Crystal record: ScTaCdAs (Pmmn)

ScTaCdAs was built from ScTaInAs (Pmn21; itself made from ZrSi by substitution) by replacing In by Zn, then replacing Zn by Cd.

We optimised the atoms and lattice with plane-wave r2SCAN in VASP, keeping the symmetry. For comparison we relaxed it with PBEsol (VASP) and the machine-learned potential PET-OMAD-S.

Computing times, on virtual CPUs of a shared Intel Xeon server
Method | k-points | One run
r2SCAN (VASP) | 11×5×7 | 3.3 min on 6 CPUs
PBEsol (VASP) | 11×5×7 | 3.7 min on 1 CPU
PET-OMAD-S | n/a | under 1 s on 1 CPU
One run is the wall time to compute the 8-atom cell from scratch, at fixed geometry with those k-points, plus any analysis of its bands, orbitals and charges, which differs between methods.

A machine-learned potential finds that this structure, once disturbed, distorts and gains at least 142 meV per atom. The density of states is a broadened average over interpolated bands, and can be 20% or more from the value at the Fermi level itself.

The crystal is orthorhombic (Pmmn). Its primitive cell in POSCAR format:
ScTaCdAs
1.0
3.4983 0 0
0 8.6072 0
0 0 5.484
Sc As Cd Ta
2 2 2 2
Direct
0.5 0.8873 0.75
0 0.1127 0.25
0.5 0.8831 0.25
0 0.1169 0.75
0 0.5989 0.75
0.5 0.4011 0.25
0 0.6742 0.25
0.5 0.3258 0.75

Property | r2SCAN | PBEsol | PET-OMAD-S
Formation energy (eV/atom) | −0.250 | −0.193 | −0.217
Volume per atom (Å³) | 20.64 | 20.01 | 19.96
Density of states at E_F (states/eV per atom) | 0.56 | 0.63 | n/a

It has no band gap in r2SCAN, and the states at the Fermi level are mainly Ta d and Sc d.

At 0 K, PET-OMAD-S finds it unstable, with imaginary vibration at the zone centre (down to 63i cm⁻¹).